Relaxed structures: PtIn2

In PtIn2, one In atom in 16 was replaced by Mg, Ge or Cd. All runs used one cell of 24 atoms, in which the atoms and the lattice relaxed.

PtIn2 (Fm-3m), relaxed in HISS:
{"group": "Fm-3m", "cell": {"a": 6.377}, "sites": [["In", "8c", 0.25, 0.25, 0.25], ["Pt", "4a", 0, 0, 0]]}

Mg substituting for In in PtIn2 (Fm-3m), 1 in 16, relaxed in r2SCAN:
{"group": "F-43m", "cell": {"a": 12.789}, "sites": [["In", "4b", 0, 0, 0.5], ["In", "4c", 0.25, 0.25, 0.25], ["In", "4d", 0.25, 0.25, 0.75], ["In", "24f", 0, 0, 0.2478], ["In", "24g", 0.0008, 0.25, 0.75], ["Mg", "4a", 0, 0, 0], ["Pt", "16e", 0.1247, 0.1247, 0.6247], ["Pt", "16e", 0.1253, 0.1253, 0.1253]]}

Mg substituting for In in PtIn2 (Fm-3m), 1 in 16, relaxed in PBEsol:
{"group": "F-43m", "cell": {"a": 12.728}, "sites": [["In", "4b", 0, 0, 0.5], ["In", "4c", 0.25, 0.25, 0.25], ["In", "4d", 0.25, 0.25, 0.75], ["In", "24f", 0, 0, 0.2479], ["In", "24g", 0.0008, 0.25, 0.75], ["Mg", "4a", 0, 0, 0], ["Pt", "16e", 0.1247, 0.1247, 0.6247], ["Pt", "16e", 0.1254, 0.1254, 0.1254]]}

Mg substituting for In in PtIn2 (Fm-3m), 1 in 16, relaxed in r2SCAN+SOC:
{"group": "F-43m", "cell": {"a": 12.776}, "sites": [["In", "4b", 0, 0, 0.5], ["In", "4c", 0.25, 0.25, 0.25], ["In", "4d", 0.25, 0.25, 0.75], ["In", "24f", 0, 0, 0.2478], ["In", "24g", 0.0009, 0.25, 0.75], ["Mg", "4a", 0, 0, 0], ["Pt", "16e", 0.1247, 0.1247, 0.6247], ["Pt", "16e", 0.1254, 0.1254, 0.1254]]}

Mg substituting for In in PtIn2 (Fm-3m), 1 in 16, relaxed in HSE06:
{"group": "F-43m", "cell": {"a": 12.793}, "sites": [["In", "4b", 0, 0, 0.5], ["In", "4c", 0.25, 0.25, 0.25], ["In", "4d", 0.25, 0.25, 0.75], ["In", "24f", 0, 0, 0.2481], ["In", "24g", 0.0009, 0.25, 0.75], ["Mg", "4a", 0, 0, 0], ["Pt", "16e", 0.1248, 0.1248, 0.6248], ["Pt", "16e", 0.1253, 0.1253, 0.1253]]}

Ge substituting for In in PtIn2 (Fm-3m), 1 in 16, relaxed in r2SCAN:
{"group": "F-43m", "cell": {"a": 12.759}, "sites": [["Ge", "4a", 0, 0, 0], ["In", "4b", 0, 0, 0.5], ["In", "4c", 0.25, 0.25, 0.25], ["In", "4d", 0.25, 0.25, 0.75], ["In", "24f", 0, 0, 0.2503], ["In", "24g", 0.0018, 0.25, 0.25], ["Pt", "16e", 0.12, 0.12, 0.12], ["Pt", "16e", 0.1251, 0.1251, 0.6251]]}

Ge substituting for In in PtIn2 (Fm-3m), 1 in 16, relaxed in PBEsol:
{"group": "F-43m", "cell": {"a": 12.698}, "sites": [["Ge", "4a", 0, 0, 0], ["In", "4b", 0, 0, 0.5], ["In", "4c", 0.25, 0.25, 0.25], ["In", "4d", 0.25, 0.25, 0.75], ["In", "24f", 0, 0, 0.2506], ["In", "24g", 0.0018, 0.25, 0.25], ["Pt", "16e", 0.12, 0.12, 0.12], ["Pt", "16e", 0.1252, 0.1252, 0.6252]]}

Ge substituting for In in PtIn2 (Fm-3m), 1 in 16, relaxed in r2SCAN+SOC:
{"group": "F-43m", "cell": {"a": 12.747}, "sites": [["Ge", "4a", 0, 0, 0], ["In", "4b", 0, 0, 0.5], ["In", "4c", 0.25, 0.25, 0.25], ["In", "4d", 0.25, 0.25, 0.75], ["In", "24f", 0, 0, 0.2506], ["In", "24g", 0.0016, 0.25, 0.25], ["Pt", "16e", 0.1199, 0.1199, 0.1199], ["Pt", "16e", 0.1252, 0.1252, 0.6252]]}

Ge substituting for In in PtIn2 (Fm-3m), 1 in 16, relaxed in HSE06:
{"group": "F-43m", "cell": {"a": 12.758}, "sites": [["Ge", "4a", 0, 0, 0], ["In", "4b", 0, 0, 0.5], ["In", "4c", 0.25, 0.25, 0.25], ["In", "4d", 0.25, 0.25, 0.75], ["In", "24f", 0, 0, 0.2502], ["In", "24g", 0.0019, 0.25, 0.25], ["Pt", "16e", 0.1199, 0.1199, 0.1199], ["Pt", "16e", 0.1252, 0.1252, 0.6252]]}

Cd substituting for In in PtIn2 (Fm-3m), 1 in 16, relaxed in r2SCAN:
{"group": "F-43m", "cell": {"a": 12.805}, "sites": [["Cd", "4a", 0, 0, 0], ["In", "4b", 0, 0, 0.5], ["In", "4c", 0.25, 0.25, 0.25], ["In", "4d", 0.25, 0.25, 0.75], ["In", "24f", 0, 0, 0.2482], ["In", "24g", 0.0009, 0.25, 0.75], ["Pt", "16e", 0.1248, 0.1248, 0.6248], ["Pt", "16e", 0.1266, 0.1266, 0.1266]]}

Cd substituting for In in PtIn2 (Fm-3m), 1 in 16, relaxed in PBEsol:
{"group": "F-43m", "cell": {"a": 12.739}, "sites": [["Cd", "4a", 0, 0, 0], ["In", "4b", 0, 0, 0.5], ["In", "4c", 0.25, 0.25, 0.25], ["In", "4d", 0.25, 0.25, 0.75], ["In", "24f", 0, 0, 0.2479], ["In", "24g", 0.0008, 0.25, 0.75], ["Pt", "16e", 0.1248, 0.1248, 0.6248], ["Pt", "16e", 0.1265, 0.1265, 0.1265]]}

Cd substituting for In in PtIn2 (Fm-3m), 1 in 16, relaxed in r2SCAN+SOC:
{"group": "F-43m", "cell": {"a": 12.791}, "sites": [["Cd", "4a", 0, 0, 0], ["In", "4b", 0, 0, 0.5], ["In", "4c", 0.25, 0.25, 0.25], ["In", "4d", 0.25, 0.25, 0.75], ["In", "24f", 0, 0, 0.2482], ["In", "24g", 0.0009, 0.25, 0.75], ["Pt", "16e", 0.1248, 0.1248, 0.6248], ["Pt", "16e", 0.1266, 0.1266, 0.1266]]}

Cd substituting for In in PtIn2 (Fm-3m), 1 in 16, relaxed in HSE06:
{"group": "F-43m", "cell": {"a": 12.808}, "sites": [["Cd", "4a", 0, 0, 0], ["In", "4b", 0, 0, 0.5], ["In", "4c", 0.25, 0.25, 0.25], ["In", "4d", 0.25, 0.25, 0.75], ["In", "24f", 0, 0, 0.2483], ["In", "24g", 0.001, 0.25, 0.75], ["Pt", "16e", 0.1248, 0.1248, 0.6248], ["Pt", "16e", 0.1268, 0.1268, 0.1268]]}

Cd substituting for In in PtIn2 (Fm-3m), 1 in 16, relaxed in HISS:
{"group": "F-43m", "cell": {"a": 12.755}, "sites": [["Cd", "4a", 0, 0, 0], ["In", "4b", 0, 0, 0.5], ["In", "4c", 0.25, 0.25, 0.25], ["In", "4d", 0.25, 0.25, 0.75], ["In", "24f", 0, 0, 0.2484], ["In", "24g", 0.001, 0.25, 0.75], ["Pt", "16e", 0.1248, 0.1248, 0.6248], ["Pt", "16e", 0.1267, 0.1267, 0.1267]]}
